Relaxed structures: KAgC2

In KAgC2, a fraction x of the K atoms was replaced by Rb. Every composition used one cell of 12 atoms with 3 of these sites, and the atoms and the lattice relaxed.

KAgC2 (P4/mmm), relaxed in r2SCAN (VASP):
{"group": "P4/mmm", "cell": {"a": 4.252, "c": 5.293}, "sites": [["Ag", "1d", 0.5, 0.5, 0.5], ["C", "2h", 0.5, 0.5, 0.1173], ["K", "1a", 0, 0, 0]]}

KAgC2 (P4/mmm), relaxed in PBEsol (GPAW):
{"group": "P4/mmm", "cell": {"a": 4.197, "c": 5.256}, "sites": [["Ag", "1d", 0.5, 0.5, 0.5], ["C", "2h", 0.5, 0.5, 0.1187], ["K", "1a", 0, 0, 0]]}

KAgC2 (started in P4/mmm), relaxed in AM05 (VASP):
{"group": "C2/m", "cell": {"a": 6.093, "b": 6.093, "c": 5.265, "beta": 90.02}, "sites": [["Ag", "2d", 0, 0.5, 0.5], ["C", "4i", 0.0001, 0.5, 0.1187], ["K", "2a", 0, 0, 0]]}

KAgC2 (P4/mmm), relaxed in TM (VASP):
{"group": "P4/mmm", "cell": {"a": 4.182, "c": 5.3}, "sites": [["Ag", "1d", 0.5, 0.5, 0.5], ["C", "2h", 0.5, 0.5, 0.1176], ["K", "1a", 0, 0, 0]]}

RbK2Ag3C6 (C2/m), relaxed in PBEsol (GPAW):
{"group": "C2/m", "cell": {"a": 12.115, "b": 6.072, "c": 8.022, "beta": 101.08}, "sites": [["Ag", "2c", 0, 0, 0.5], ["Ag", "4i", 0.1629, 0.5, 0.8258], ["C", "4i", 0.0386, 0.5, 0.9585], ["C", "4i", 0.1308, 0, 0.3803], ["C", "4i", 0.2109, 0, 0.3031], ["K", "4i", 0.1664, 0.5, 0.3317], ["Rb", "2a", 0, 0, 0]]}

RbK2Ag3C6 (C2/m), relaxed in AM05 (VASP):
{"group": "C2/m", "cell": {"a": 12.206, "b": 6.226, "c": 8.146, "beta": 99.84}, "sites": [["Ag", "2c", 0, 0, 0.5], ["Ag", "4i", 0.1634, 0.5, 0.8268], ["C", "4i", 0.0387, 0.5, 0.9587], ["C", "4i", 0.1305, 0, 0.3798], ["C", "4i", 0.2105, 0, 0.3023], ["K", "4i", 0.1664, 0.5, 0.333], ["Rb", "2a", 0, 0, 0]]}

RbK2Ag3C6 (C2/m), relaxed in TM (VASP):
{"group": "C2/m", "cell": {"a": 12.178, "b": 6.048, "c": 8.034, "beta": 101.71}, "sites": [["Ag", "2c", 0, 0, 0.5], ["Ag", "4i", 0.1628, 0.5, 0.8256], ["C", "4i", 0.0383, 0.5, 0.959], ["C", "4i", 0.1315, 0, 0.3807], ["C", "4i", 0.2108, 0, 0.304], ["K", "4i", 0.1662, 0.5, 0.331], ["Rb", "2a", 0, 0, 0]]}

Rb2KAg3C6 (C2/m), relaxed in PBEsol (GPAW):
{"group": "C2/m", "cell": {"a": 12.174, "b": 6.184, "c": 8.108, "beta": 100.07}, "sites": [["Ag", "2a", 0, 0, 0], ["Ag", "4i", 0.1706, 0.5, 0.3412], ["C", "4i", 0.0406, 0.5, 0.4624], ["C", "4i", 0.1229, 0, 0.8648], ["C", "4i", 0.2011, 0, 0.7836], ["K", "2c", 0, 0, 0.5], ["Rb", "4i", 0.167, 0.5, 0.836]]}

Rb2KAg3C6 (C2/m), relaxed in TM (VASP):
{"group": "C2/m", "cell": {"a": 12.242, "b": 6.159, "c": 8.113, "beta": 100.65}, "sites": [["Ag", "2a", 0, 0, 0], ["Ag", "4i", 0.1708, 0.5, 0.3417], ["C", "4i", 0.0402, 0.5, 0.4626], ["C", "4i", 0.1228, 0, 0.8635], ["C", "4i", 0.2003, 0, 0.7831], ["K", "2c", 0, 0, 0.5], ["Rb", "4i", 0.1671, 0.5, 0.837]]}

RbAgC2 (P4/mmm), relaxed in r2SCAN (VASP):
{"group": "P4/mmm", "cell": {"a": 4.499, "c": 5.29}, "sites": [["Ag", "1d", 0.5, 0.5, 0.5], ["C", "2h", 0.5, 0.5, 0.1174], ["Rb", "1a", 0, 0, 0]]}

RbAgC2 (P4/mmm), relaxed in PBEsol (GPAW):
{"group": "P4/mmm", "cell": {"a": 4.442, "c": 5.256}, "sites": [["Ag", "1d", 0.5, 0.5, 0.5], ["C", "2h", 0.5, 0.5, 0.1187], ["Rb", "1a", 0, 0, 0]]}

RbAgC2 (started in P4/mmm), relaxed in AM05 (VASP):
{"group": "C2/m", "cell": {"a": 6.43, "b": 6.43, "c": 5.264, "beta": 90.02}, "sites": [["Ag", "2d", 0, 0.5, 0.5], ["C", "4i", 0, 0.5, 0.1187], ["Rb", "2a", 0, 0, 0]]}

RbAgC2 (P4/mmm), relaxed in TM (VASP):
{"group": "P4/mmm", "cell": {"a": 4.426, "c": 5.297}, "sites": [["Ag", "1d", 0.5, 0.5, 0.5], ["C", "2h", 0.5, 0.5, 0.1177], ["Rb", "1a", 0, 0, 0]]}
